Relaxed structures: Ni4GeSi3

The amount of Al in Ni4GeSi3 was varied, by putting it in place of one Si atom (6-fold site) in cells of 32 and 16 atoms. In each cell the atoms and the lattice relaxed.

Ni4GeSi3 (Amm2), relaxed in PBEsol (Quantum ESPRESSO):
{"group": "Amm2", "cell": {"a": 3.216, "b": 6.185, "c": 9.405}, "sites": [["Ge", "2a", 0, 0, 0.0803], ["Ni", "2a", 0, 0, 0.3305], ["Ni", "2a", 0, 0, 0.8275], ["Ni", "4e", 0.5, 0.2371, 0.6724], ["Si", "2a", 0, 0, 0.578], ["Si", "4e", 0.5, 0.2466, 0.4194]]}

Al substituting for Si (6-fold site) in Ni4GeSi3 (Amm2), 8.33% Al, relaxed in r2SCAN (VASP):
{"group": "Cmm2", "cell": {"a": 6.601, "b": 12.124, "c": 9.426}, "sites": [["Al", "2a", 0, 0, 0.5781], ["Ge", "2a", 0, 0, 0.0799], ["Ge", "2b", 0, 0.5, 0.0804], ["Ge", "4e", 0, 0.2444, 0.5803], ["Ni", "2a", 0, 0, 0.3256], ["Ni", "2a", 0, 0, 0.8309], ["Ni", "2b", 0, 0.5, 0.3291], ["Ni", "2b", 0, 0.5, 0.8288], ["Ni", "4e", 0, 0.2469, 0.8323], ["Ni", "4e", 0, 0.2507, 0.3275], ["Ni", "8f", 0.2391, 0.3787, 0.6739], ["Ni", "8f", 0.2493, 0.3675, 0.1715], ["Si", "2b", 0, 0.5, 0.5773], ["Si", "4e", 0, 0.2496, 0.078], ["Si", "8f", 0.2486, 0.3732, 0.9194], ["Si", "8f", 0.2497, 0.3779, 0.4186]]}

Al substituting for Si (6-fold site) in Ni4GeSi3 (Amm2), 8.33% Al, relaxed in PBEsol (Quantum ESPRESSO):
{"group": "Cmm2", "cell": {"a": 6.58, "b": 12.085, "c": 9.436}, "sites": [["Al", "2a", 0, 0, 0.5784], ["Ge", "2a", 0, 0, 0.08], ["Ge", "2b", 0, 0.5, 0.0805], ["Ge", "4e", 0, 0.2449, 0.5804], ["Ni", "2a", 0, 0, 0.3255], ["Ni", "2a", 0, 0, 0.8307], ["Ni", "2b", 0, 0.5, 0.3289], ["Ni", "2b", 0, 0.5, 0.8285], ["Ni", "4e", 0, 0.247, 0.8321], ["Ni", "4e", 0, 0.2506, 0.3271], ["Ni", "8f", 0.2393, 0.3784, 0.6742], ["Ni", "8f", 0.2492, 0.3678, 0.1718], ["Si", "2b", 0, 0.5, 0.5777], ["Si", "4e", 0, 0.2495, 0.0783], ["Si", "8f", 0.2486, 0.3734, 0.9192], ["Si", "8f", 0.2496, 0.3775, 0.4183]]}

Al substituting for Si (6-fold site) in Ni4GeSi3 (Amm2), 16.7% Al, relaxed in r2SCAN (VASP):
16
Lattice="0 6.0417 0 6.5926 0 0 -3.2963 3.0208 -4.7467" pbc="T T T"
Ge 0 3.021 -3.976
Ge 3.296 3.021 -3.998
Al 0 6.042 -4.011
Si 3.296 6.042 -4.002
Ni -1.691 4.583 -3.101
Ni 1.691 4.583 -3.101
Ni -1.691 7.501 -3.101
Ni 1.691 7.501 -3.101
Ni 0 3.021 -1.612
Ni 3.296 3.021 -1.635
Ni 0 6.042 -1.603
Ni 3.296 6.042 -1.634
Si 1.656 1.542 -0.774
Si 4.937 1.542 -0.774
Si 1.656 4.5 -0.774
Si 4.937 4.5 -0.774

Al substituting for Si (6-fold site) in Ni4GeSi3 (Amm2), 16.7% Al, relaxed in PBEsol (Quantum ESPRESSO):
16
Lattice="0 6.0202 0 6.5781 0 0 -3.2891 3.0101 -4.7513" pbc="T T T"
Ge 0 3.01 -3.977
Ge 3.289 3.01 -4.002
Al 0 6.02 -4.013
Si 3.289 6.02 -4.002
Ni -1.686 4.561 -3.101
Ni 1.687 4.561 -3.101
Ni -1.686 7.48 -3.101
Ni 1.687 7.48 -3.101
Ni 0 3.01 -1.615
Ni 3.289 3.01 -1.639
Ni 0 6.02 -1.607
Ni 3.289 6.02 -1.638
Si 1.652 1.533 -0.778
Si 4.927 1.533 -0.778
Si 1.652 4.488 -0.778
Si 4.927 4.488 -0.778
